Relaxed structures: CdHgSSe

Films of CdHgSSe with (11-20) faces were cut to different thicknesses. Each has the bulk's composition, and bare surfaces. Indices refer to the conventional cell of the ordered crystal (R3m). The in-plane lattice was held at the bulk's, and all atoms relaxed.

The (11-20) surface of CdHgSSe (R3m), 4.2 Å film, relaxed in LDA (Quantum ESPRESSO):
8
Lattice="7.2506 -0.0023 0 -2.4145 6.8365 0 0 0 15.0961" pbc="T T F"
Se 1.017 4.422 6.186
S 5.885 0.951 6.407
Cd -1.032 3.247 7.189
Hg 1.386 6.759 7.237
Hg 2.593 3.34 7.859
Cd -2.239 6.665 7.907
S 4.678 4.369 8.689
Se 2.224 1.004 8.91

The (11-20) surface of CdHgSSe (R3m), 6.3 Å film, relaxed in LDA (Quantum ESPRESSO):
12
Lattice="7.2506 -0.0023 0 -2.4145 6.8365 0 0 0 17.1921" pbc="T T F"
Se 1.164 4.236 6.248
S 6.067 0.926 6.444
Hg 1.526 6.673 6.891
Cd -1.105 3.308 6.985
Cd 7.077 0.093 8.596
Se 2.298 0.936 8.596
Hg 2.127 3.585 8.596
S 4.624 4.395 8.596
Cd -1.105 3.308 10.207
Hg 1.526 6.673 10.301
S 6.067 0.926 10.748
Se 1.164 4.236 10.944

The (11-20) surface of CdHgSSe (R3m), 8.4 Å film, relaxed in LDA (Quantum ESPRESSO):
16
Lattice="7.2506 -0.0023 0 -2.4145 6.8365 0 0 0 19.2882" pbc="T T F"
Se 1.129 4.332 6.139
S 6.007 0.901 6.466
Cd -0.977 3.247 7.111
Hg 1.459 6.694 7.097
Hg 2.404 3.469 8.199
Cd 7.115 0.013 8.484
S 4.739 4.337 8.686
Se 2.301 0.925 8.811
Se 1.093 4.343 10.477
S 5.947 0.918 10.603
Cd 5.908 3.431 10.804
Hg 3.612 0.051 11.089
Hg 2.666 3.276 12.191
Cd -2.184 6.666 12.177
S 4.8 4.319 12.823
Se 2.336 0.914 13.149
